Zn4TeS3 (P63mc)

Zn4TeS3 was built from ZnS (P63mc) by replacing 25% of the S by Te in an ordered pattern.

Method
r2SCAN: meta-GGA DFT (our DFT code), gave the structure
G0W0@PBE: many-body GW (VASP), at the r2SCAN geometry

Computing times, on virtual CPUs of a shared AMD EPYC server
Method | k-points | One run
r2SCAN (our DFT code) | 4×4×4 | 58 s on 1 CPU
r2SCANh (VASP) | 2×2×2 | not given
HSE06 (our DFT code) | 2×2×2 | 71 s on 1 CPU
G0W0@PBE (VASP) | 2×2×2 | not given
One run is the wall time to compute the 16-atom cell from scratch, at fixed geometry with those k-points, plus any analysis of its bands, orbitals and charges, which differs between methods.

The G0W0@PBE gap is rough, as its basis and k-mesh aren't fully converged. Spin-orbit coupling is left out of the properties listed below, though the crystal holds Te. The formation energy's elemental references include the S8 molecule. For the thermal conductivity, force constants were fitted to randomly displaced supercells, with k-meshes of their own, for the phonons' Boltzmann equation with three-phonon, four-phonon and isotope scattering. The crystal is perfect, ordered and at its 0 K volume, and conduction and scattering by electrons are left out. With r2SCAN or PBEsol, half of about 90 measured crystals came within a fifth and nine in ten within a factor of 2, not counting the softest and most anharmonic, for which no value is given. A random alloy can conduct several times less than an ordered one, and tens of times less if its masses differ widely. A learned potential lacks long-range dipole forces, and is typically 10 to 25% from DFT.

Structure
The crystal is hexagonal (P63mc). Its primitive cell in POSCAR format:
Zn4TeS3
1.0
0 0 6.4566
7.8684 0 0
3.9342 6.8143 0
Te S Zn
2 6 8
Direct
0.3727 0.8333 0.3333
0.8727 0.1667 0.6667
0.3746 0.8271 0.8365
0.3746 0.3365 0.3271
0.3746 0.3365 0.8365
0.8746 0.1729 0.1635
0.8746 0.6635 0.1635
0.8746 0.6635 0.6729
0.968 0.8333 0.3333
0.0115 0.81 0.845
0.0115 0.345 0.31
0.0115 0.345 0.845
0.5115 0.19 0.155
0.468 0.1667 0.6667
0.5115 0.655 0.155
0.5115 0.655 0.69

Stability
At 0 K, r2SCAN finds no imaginary vibration at the zone centre. Its r2SCAN energy of mixing from ZnS and ZnTe in the P63mc structure is +39 meV/atom.

Properties
Property | r2SCAN | G0W0@PBE
Band gap (eV) | 2.12 | 2.66
Formation energy (eV/atom) | −0.848 | n/a
Volume per atom (Å³) | 21.64 | n/a
Mean lattice thermal conductivity at 300 K (W/(m K)) | 15.2 | n/a

In r2SCAN the gap is direct in this ordered cell; the valence edge is mainly S p and Te p; the conduction edge is mainly Zn s and S s. The machine-learned potential PET-OMat-S disagrees on the mean lattice thermal conductivity at 300 K, giving 11.2 W/(m K).